Relaxed structures: Au5Cu

Films of Au5Cu with (110) faces were cut to different thicknesses. Each has the bulk's composition, and bare surfaces. Indices refer to the conventional cell of the ordered crystal (P4/mmm). On the cubic axes of the simpler crystal in which Cu and Au aren't told apart, (110) is of the type {100}. The in-plane lattice was held at the bulk's, and all atoms relaxed.

Au5Cu (P4/mmm), relaxed in r2SCAN (our DFT code):
{"group": "P4/mmm", "cell": {"a": 2.881, "c": 11.948}, "sites": [["Au", "1d", 0.5, 0.5, 0.5], ["Au", "2g", 0, 0, 0.3238], ["Au", "2h", 0.5, 0.5, 0.1455], ["Cu", "1a", 0, 0, 0]]}

Au5Cu (P4/mmm), relaxed in PBEsol (our DFT code):
{"group": "P4/mmm", "cell": {"a": 2.855, "c": 11.835}, "sites": [["Au", "1d", 0.5, 0.5, 0.5], ["Au", "2g", 0, 0, 0.3242], ["Au", "2h", 0.5, 0.5, 0.1467], ["Cu", "1a", 0, 0, 0]]}

Au5Cu (P4/mmm), relaxed in r2SCAN+SOC (our DFT code):
{"group": "P4/mmm", "cell": {"a": 2.871, "c": 11.928}, "sites": [["Au", "1d", 0.5, 0.5, 0.5], ["Au", "2g", 0, 0, 0.3241], ["Au", "2h", 0.5, 0.5, 0.1461], ["Cu", "1a", 0, 0, 0]]}

Au5Cu (P4/mmm), relaxed in AM05 (SIESTA):
{"group": "P4/mmm", "cell": {"a": 2.871, "c": 11.827}, "sites": [["Au", "1d", 0.5, 0.5, 0.5], ["Au", "2g", 0, 0, 0.3234], ["Au", "2h", 0.5, 0.5, 0.1457], ["Cu", "1a", 0, 0, 0]]}

The (110) surface of Au5Cu (P4/mmm), 4.0 Å film, relaxed in r2SCAN (our DFT code):
12
Lattice="11.9474 0 0 0 4.0749 0 0 0 15.0184" pbc="T T F"
Au 1.831 0 6.491
Au 5.974 0 6.475
Au 10.116 0 6.491
Au 3.927 2.037 6.49
Au 8.02 2.037 6.49
Cu 0 2.037 6.679
Cu 0 0 8.34
Au 3.927 0 8.529
Au 8.02 0 8.529
Au 1.831 2.037 8.528
Au 5.974 2.037 8.543
Au 10.116 2.037 8.528

The (110) surface of Au5Cu (P4/mmm), 4.0 Å film, relaxed in PBEsol (our DFT code):
12
Lattice="11.8349 0 0 0 4.0371 0 0 0 15.0184" pbc="T T F"
Au 1.825 0 6.506
Au 5.917 0 6.494
Au 10.01 0 6.506
Au 3.887 2.019 6.502
Au 7.948 2.019 6.502
Cu 0 2.019 6.674
Cu 0 0 8.344
Au 3.887 0 8.516
Au 7.948 0 8.516
Au 1.825 2.019 8.513
Au 5.917 2.019 8.525
Au 10.01 2.019 8.513

The (110) surface of Au5Cu (P4/mmm), 4.0 Å film, relaxed in r2SCAN+SOC (our DFT code):
12
Lattice="11.9254 0 0 0 4.0608 0 0 0 15.0184" pbc="T T F"
Au 1.841 0 6.507
Au 5.963 0 6.486
Au 10.084 0 6.507
Au 3.923 2.03 6.496
Au 8.002 2.03 6.496
Cu 0 2.03 6.675
Cu 0 0 8.343
Au 3.923 0 8.522
Au 8.002 0 8.522
Au 1.841 2.03 8.511
Au 5.963 2.03 8.533
Au 10.084 2.03 8.511

The (110) surface of Au5Cu (P4/mmm), 4.0 Å film, relaxed in AM05 (SIESTA):
12
Lattice="11.8351 0 0 0 4.0595 0 0 0 15.0184" pbc="T T F"
Au 1.76 0 6.453
Au 5.918 0 6.491
Au 10.075 0 6.453
Au 3.842 2.03 6.499
Au 7.993 2.03 6.499
Cu 0 2.03 6.651
Cu 0 0 8.367
Au 3.842 0 8.52
Au 7.993 0 8.52
Au 5.918 2.03 8.528
Au 1.76 2.03 8.566
Au 10.075 2.03 8.566

The (110) surface of Au5Cu (P4/mmm), 6.1 Å film, relaxed in r2SCAN (our DFT code):
18
Lattice="11.9474 0 0 0 4.0749 0 0 0 17.0369" pbc="T T F"
Au 1.744 0 6.504
Au 5.974 0 6.486
Au 10.203 0 6.504
Au 3.886 2.037 6.496
Au 8.062 2.037 6.496
Cu 0 2.037 6.629
Cu 0 0 8.518
Au 3.896 0 8.518
Au 8.051 0 8.518
Au 1.803 2.037 8.518
Au 5.974 2.037 8.518
Au 10.145 2.037 8.518
Cu 0 2.037 10.408
Au 1.744 0 10.533
Au 10.203 0 10.533
Au 3.886 2.037 10.54
Au 8.062 2.037 10.54
Au 5.974 0 10.551

The (110) surface of Au5Cu (P4/mmm), 6.1 Å film, relaxed in PBEsol (our DFT code):
18
Lattice="11.8349 0 0 0 4.0371 0 0 0 17.0369" pbc="T T F"
Au 1.757 0 6.528
Au 5.917 0 6.5
Au 10.078 0 6.528
Au 3.856 2.019 6.506
Au 7.978 2.019 6.506
Cu 0 2.019 6.645
Cu 0 0 8.518
Au 3.867 0 8.518
Au 7.967 0 8.518
Au 1.802 2.019 8.518
Au 5.917 2.019 8.518
Au 10.033 2.019 8.518
Cu 0 2.019 10.392
Au 1.757 0 10.509
Au 5.917 0 10.537
Au 10.078 0 10.509
Au 3.856 2.019 10.531
Au 7.978 2.019 10.531

The (110) surface of Au5Cu (P4/mmm), 6.1 Å film, relaxed in r2SCAN+SOC (our DFT code):
18
Lattice="11.9254 0 0 0 4.0608 0 0 0 17.0369" pbc="T T F"
Au 1.765 0 6.523
Au 5.963 0 6.491
Au 10.16 0 6.523
Au 3.885 2.03 6.502
Au 8.04 2.03 6.502
Cu 0 2.03 6.63
Cu 0 0 8.518
Au 3.897 0 8.518
Au 8.029 0 8.518
Au 1.805 2.03 8.518
Au 5.963 2.03 8.518
Au 10.12 2.03 8.518
Cu 0 2.03 10.407
Au 1.765 0 10.513
Au 5.963 0 10.546
Au 10.16 0 10.513
Au 3.885 2.03 10.535
Au 8.04 2.03 10.535

The (110) surface of Au5Cu (P4/mmm), 6.1 Å film, relaxed in AM05 (SIESTA):
18
Lattice="11.8351 0 0 0 4.0595 0 0 0 17.0369" pbc="T T F"
Au 1.72 0 6.487
Au 5.918 0 6.491
Au 10.115 0 6.487
Au 3.836 2.03 6.488
Au 7.999 2.03 6.488
Cu 0 2.03 6.621
Cu 0 0 8.518
Au 3.843 0 8.518
Au 7.992 0 8.518
Au 1.783 2.03 8.518
Au 5.918 2.03 8.518
Au 10.052 2.03 8.518
Cu 0 2.03 10.415
Au 1.72 0 10.55
Au 5.918 0 10.546
Au 10.115 0 10.55
Au 3.836 2.03 10.549
Au 7.999 2.03 10.549

The (110) surface of Au5Cu (P4/mmm), 8.1 Å film, relaxed in r2SCAN (our DFT code):
24
Lattice="11.9474 0 0 0 4.0749 0 0 0 19.0553" pbc="T T F"
Au 1.742 0 6.506
Au 5.974 0 6.476
Au 10.205 0 6.506
Au 3.86 2.037 6.49
Au 8.087 2.037 6.49
Cu 0 2.037 6.604
Cu 0 0 8.506
Au 3.893 0 8.502
Au 8.055 0 8.502
Au 1.769 2.037 8.526
Au 5.974 2.037 8.493
Au 10.179 2.037 8.526
Au 1.769 0 10.53
Au 10.179 0 10.53
Cu 0 2.037 10.549
Au 5.974 0 10.562
Au 3.893 2.037 10.553
Au 8.055 2.037 10.553
Cu 0 0 12.451
Au 1.742 2.037 12.549
Au 10.205 2.037 12.549
Au 3.86 0 12.565
Au 8.087 0 12.565
Au 5.974 2.037 12.579

The (110) surface of Au5Cu (P4/mmm), 8.1 Å film, relaxed in PBEsol (our DFT code):
24
Lattice="11.8349 0 0 0 4.0371 0 0 0 19.0553" pbc="T T F"
Au 1.75 0 6.539
Au 5.917 0 6.504
Au 10.084 0 6.539
Au 3.834 2.019 6.515
Au 8.001 2.019 6.515
Cu 0 2.019 6.628
Cu 0 0 8.515
Au 3.86 0 8.512
Au 7.975 0 8.512
Au 1.766 2.019 8.533
Au 5.917 2.019 8.504
Au 10.069 2.019 8.533
Au 1.766 0 10.522
Au 10.069 0 10.522
Cu 0 2.019 10.54
Au 3.86 2.019 10.543
Au 7.975 2.019 10.543
Au 5.917 0 10.551
Cu 0 0 12.427
Au 3.834 0 12.54
Au 8.001 0 12.54
Au 1.75 2.019 12.517
Au 10.084 2.019 12.517
Au 5.917 2.019 12.551

The (110) surface of Au5Cu (P4/mmm), 8.1 Å film, relaxed in r2SCAN+SOC (our DFT code):
24
Lattice="11.9254 0 0 0 4.0608 0 0 0 19.0553" pbc="T T F"
Au 1.762 0 6.526
Au 5.963 0 6.487
Au 10.164 0 6.526
Au 3.862 2.03 6.501
Au 8.064 2.03 6.501
Cu 0 2.03 6.611
Cu 0 0 8.505
Au 3.89 0 8.506
Au 8.035 0 8.506
Au 1.771 2.03 8.528
Au 5.963 2.03 8.495
Au 10.154 2.03 8.528
Au 1.771 0 10.527
Au 10.154 0 10.527
Au 3.89 2.03 10.549
Au 8.035 2.03 10.549
Au 5.963 0 10.56
Cu 0 2.03 10.55
Cu 0 0 12.445
Au 1.762 2.03 12.529
Au 10.164 2.03 12.529
Au 3.862 0 12.555
Au 8.064 0 12.555
Au 5.963 2.03 12.568

The (110) surface of Au5Cu (P4/mmm), 8.1 Å film, relaxed in AM05 (SIESTA):
24
Lattice="11.8351 0 0 0 4.0595 0 0 0 19.0553" pbc="T T F"
Au 1.716 0 6.496
Au 5.918 0 6.476
Au 10.119 0 6.496
Au 3.813 2.03 6.486
Au 8.022 2.03 6.486
Cu 0 2.03 6.599
Cu 0 0 8.511
Au 3.849 0 8.505
Au 7.986 0 8.505
Au 1.754 2.03 8.53
Au 5.918 2.03 8.501
Au 10.081 2.03 8.53
Au 1.754 0 10.525
Au 10.081 0 10.525
Cu 0 2.03 10.544
Au 5.918 0 10.555
Au 3.849 2.03 10.55
Au 7.986 2.03 10.55
Cu 0 0 12.456
Au 3.813 0 12.57
Au 8.022 0 12.57
Au 1.716 2.03 12.559
Au 5.918 2.03 12.58
Au 10.119 2.03 12.559
